Cubic MgZrAuZn from first principles

This crystal was built from MgZrAuAg (F-43m) by replacing Ag by Zn.

r2SCAN: meta-GGA DFT (our DFT code), gave the structure
HSE06: hybrid DFT (our DFT code), relaxed for itself
PBEsol: plane-wave DFT (VASP), relaxed for itself
PBEsol+SOC: plane-wave DFT (our DFT code), relaxed for itself

Computing times, on virtual CPUs of a shared AMD EPYC server
Method | k-points | One run
r2SCAN (our DFT code) | 9×9×9 | 26 s on 1 CPU
r2SCAN (GPAW) | 9×9×9 | not given
PBEsol (VASP) | 9×9×9 | not given
PBEsol+SOC (our DFT code) | 9×9×9 | 24 s on 1 CPU
MS-PBEl (VASP) | 9×9×9 | not given
r2SCAN+SOC (our DFT code) | 9×9×9 | 33 s on 1 CPU
HSE06 (our DFT code) | 7×7×7 | 42 s on 2 CPUs
One run is the wall time to compute the 4-atom cell from scratch, at fixed geometry with those k-points, plus any analysis of its bands, orbitals and charges, which differs between methods.

HSE06 tends to make a metal's bands too wide and its moments too large, so a GGA is often nearer to measurement. The density of states is a broadened average over interpolated bands, and can be 20% or more from the value at the Fermi level itself.

Formation energy (eV/atom): r2SCAN gives −0.465, HSE06 gives −0.435, PBEsol gives −0.454, PBEsol+SOC gives −0.465
Volume per atom (Å³): r2SCAN gives 18.10, HSE06 gives 18.22, PBEsol gives 17.74, PBEsol+SOC gives 17.68
Bulk modulus (GPa): HSE06 gives 106, PBEsol gives 112, PBEsol+SOC gives 113
Density of states at E_F (states/eV per atom): r2SCAN gives 0.39, HSE06 gives 0.35, PBEsol gives 0.41, PBEsol+SOC gives 0.40
Shear modulus (GPa): HSE06 gives 45, PBEsol gives 44, PBEsol+SOC gives 44
Debye temperature from elasticity (K): HSE06 gives 290, PBEsol gives 284, PBEsol+SOC gives 286
Highest phonon at Γ (cm⁻¹): r2SCAN gives 246, HSE06 gives 245, PBEsol gives 249, PBEsol+SOC gives 250

It has no band gap in r2SCAN. It has none in HSE06 either.

At 0 K, r2SCAN finds no imaginary vibration at the zone centre.

The crystal is cubic (F-43m). Its primitive cell in JSON:
{"lattice_angstrom": [[0.0, 3.308, 3.308], [3.308, 0.0, 3.308], [3.308, 3.308, 0.0]], "species": ["Mg", "Zr", "Zn", "Au"], "fractional": [[0.0, 0.0, 0.0], [0.5, 0.5, 0.5], [0.75, 0.75, 0.75], [0.25, 0.25, 0.25]]}